Computed properties of AgCu2In (F-43m)

AgCu2In was modelled from AgCu2Sn (F-43m; itself made from Cu3Sn by substitution) by replacing Sn by In.

PBE: plane-wave DFT (Quantum ESPRESSO), gave the structure
PET-MAD-S 1.6: machine-learned potential, relaxed for itself
LDA: plane-wave DFT (GPAW), relaxed for itself

Computing times, on virtual CPUs of a shared server
Method | k-points | One run
PBE (Quantum ESPRESSO) | 9×9×9 | 1.8 min on 2 CPUs
LDA (GPAW) | 9×9×9 | not given
r2SCAN (VASP) | 9×9×9 | not given
PET-MAD-S 1.6 | n/a | under 1 s on 1 CPU
One run is the wall time to compute the 4-atom cell from scratch, at fixed geometry with those k-points, plus any analysis of its bands, orbitals and charges, which differs between methods.

A machine-learned potential finds that this structure, once disturbed, distorts and gains at least 50 meV per atom. The density of states is a broadened average over interpolated bands, and can be 20% or more from the value at the Fermi level itself. The Fermi velocity is from interpolated bands, which at times puts it 10 to 20% too low.

The crystal is cubic (F-43m). Its primitive cell in extended XYZ format, in Å:
4
Lattice="0 3.1733 3.1733 3.1733 0 3.1733 3.1733 3.1733 0" pbc="T T T"
Cu 3.173 3.173 3.173
Cu 4.76 4.76 4.76
Ag 1.587 1.587 1.587
In 0 0 0

Formation energy (eV/atom): PBE gives 0.084, PET-MAD-S 1.6 gives 0.083, LDA gives 0.058
Volume per atom (Å³): PBE gives 15.98, PET-MAD-S 1.6 gives 15.41, LDA gives 14.60
Density of states at E_F (states/eV per atom): PBE gives 0.28, LDA gives 0.26
Mean Fermi velocity (10⁵ m/s): PBE gives 12.5, LDA gives 13.0

It has no band gap in PBE.

At 0 K, PET-MAD-S 1.6 finds almost no stiffness against one strain. In PBE it is unstable against its elements.